Crystal record: Ga2TeSe (Cm)

The starting structure is that of GaTe (C2/m), with 1/2 of the Te replaced by Se in one ordered arrangement.

PBE+D3(BJ): plane-wave DFT (GPAW), gave the structure
HSE06@PBE: hybrid DFT (GPAW), at the PBE+D3(BJ) geometry
MACE-MPA-0+D3(BJ): machine-learned potential, relaxed for itself

Computing times, on virtual CPUs of a shared server
Method | k-points | One run
PBE+D3(BJ) (GPAW) | 7×7×3 | 3.6 min on 8 CPUs
r2SCAN (GPAW) | 7×7×3 | 15 min on 6 CPUs
HSE06@PBE (GPAW) | 4×4×2 | 8 min on 4 CPUs
MACE-MPA-0+D3(BJ) | n/a | under 1 s on 1 CPU
One run is the wall time to compute the 12-atom cell from scratch, at fixed geometry with those k-points, plus any analysis of its bands, orbitals and charges, which differs between methods.

Spin-orbit coupling is left out of the properties listed below, though the crystal holds Te.

Method | Band gap (eV) | Formation energy (eV/atom) | Volume per atom (Å³) | Bulk modulus (GPa)
PBE+D3(BJ) | 0.68 | −0.426 | 27.22 | n/a
HSE06@PBE | 1.20 | n/a | n/a | n/a
MACE-MPA-0+D3(BJ) | n/a | −0.430 | 26.91 | 29

In PBE+D3(BJ) the gap is direct; the valence edge is mainly Te p and Ga p.

The measured band gap is 1.8 eV (Yu et al., 2024; on samples of about this composition whose sites are disordered), while HSE06@PBE gives 1.20 eV.

At 0 K, MACE-MPA-0+D3(BJ) finds no imaginary vibration in a supercell of 24 atoms.

The crystal is monoclinic (Cm). Its primitive cell in extended XYZ format, in Å:
12
Lattice="0 -3.9496 0 -8.4797 1.9748 -0.2375 2.6221 0 -9.6807" pbc="T T T"
Ga -1.304 0 -4.251
Ga -4.688 -1.975 -5.787
Ga -3.38 0 -2.985
Ga -2.513 -1.975 -6.904
Ga -0.764 -1.975 -0.842
Ga -4.867 0 -9.038
Se -3.292 -1.975 -9.268
Se -0.968 0 -6.699
Se -5.937 0 -6.755
Te -2.518 0 -0.466
Te -5.14 -1.975 -3.171
Te 0.226 -1.975 -3.343